Mg3MoP4 (Pmn21)

Mg3MoP4 was derived from Mg3MoN4 (Pmn21) by replacing N by P.

How was it computed?
Our DFT code relaxed the cell in HSE06, with our DFT code's soft PAW datasets, plane waves to 420 eV, Gaussian smearing of 0.02 eV, and energies, forces and stresses corrected to twice the k-points along each axis by r2SCAN's change. A copy was also relaxed with r2SCAN (our DFT code) and the hybrid HISS+SOC (our DFT code).

Computing times, on virtual CPUs of a shared AMD EPYC server
Method | k-points | One run
HSE06 (our DFT code) | 3×3×4 | 1.8 min on 2 CPUs
r2SCAN (our DFT code) | 4×4×5 | 2 min on 1 CPU
mBJ (VASP) | 4×4×5 | not given
HISS+SOC (our DFT code) | 2×2×3 | 3.2 min on 6 CPUs
PBEsol+DMFT (w2dynamics) | 6×6×4 | not given
One run is the wall time to compute the 16-atom cell from scratch, at fixed geometry with those k-points, plus any analysis of its bands, orbitals and charges, which differs between methods. Semilocal runs correct the energies, forces and stresses of HSE06 (our DFT code) and HISS+SOC (our DFT code) for a coarse k-mesh, and a single run's time leaves them out. DMFT's k-points and times are for primitive cells, which can have fewer atoms, and one run covers its bands and all the iterations of its loop.

The formation energy's elemental references include orthorhombic P. HISS is a doubly range-separated hybrid on PBE, with exact exchange only at middle range.

Where are the atoms?
data_Mg3MoP4
_symmetry_space_group_name_H-M 'Pmn21'
_symmetry_Int_Tables_number 31
_cell_length_a 8.136
_cell_length_b 7.07
_cell_length_c 6.56
_cell_angle_alpha 90
_cell_angle_beta 90
_cell_angle_gamma 90
loop_
_atom_site_label
_atom_site_fract_x
_atom_site_fract_y
_atom_site_fract_z
P1 0 0.8711 0.3963
P2 0 0.181 0.8514
P3 0.2338 0.3259 0.4014
Mg1 0 0.8503 0.002
Mg2 0.2542 0.3267 0.011
Mo1 0 0.1754 0.5071

What does the calculation predict?
Band gap (eV): HSE06 gives 1.23, r2SCAN gives 0.89, HISS+SOC gives 1.47
Formation energy (eV/atom): HSE06 gives −0.314, r2SCAN gives −0.394
Volume per atom (Å³): HSE06 gives 23.58, r2SCAN gives 23.69, HISS+SOC gives 23.46
Harmonic-mean electron mass (m_e): r2SCAN gives 1.024

In HSE06 the gap is indirect. Local-orbital vdW-DF2 in the program SIESTA disagrees on the formation energy, giving −0.532 eV/atom. Dynamical mean-field theory (PBEsol+DMFT in w2dynamics; U = 3.7 eV and J = 0.53 eV on Mo d; a static U of 2 eV on P p) describes the paramagnet at 600 K. Such results depend on U and J, and a gap is typically 0.6 eV off. The paramagnet is an insulator, whose states are 3% Mo d just below the gap and 51% just above. It has a gap of about 0.8 eV and no large unscreened d moment.

What is known of its stability?
At 0 K, HSE06 finds no imaginary vibration at the zone centre.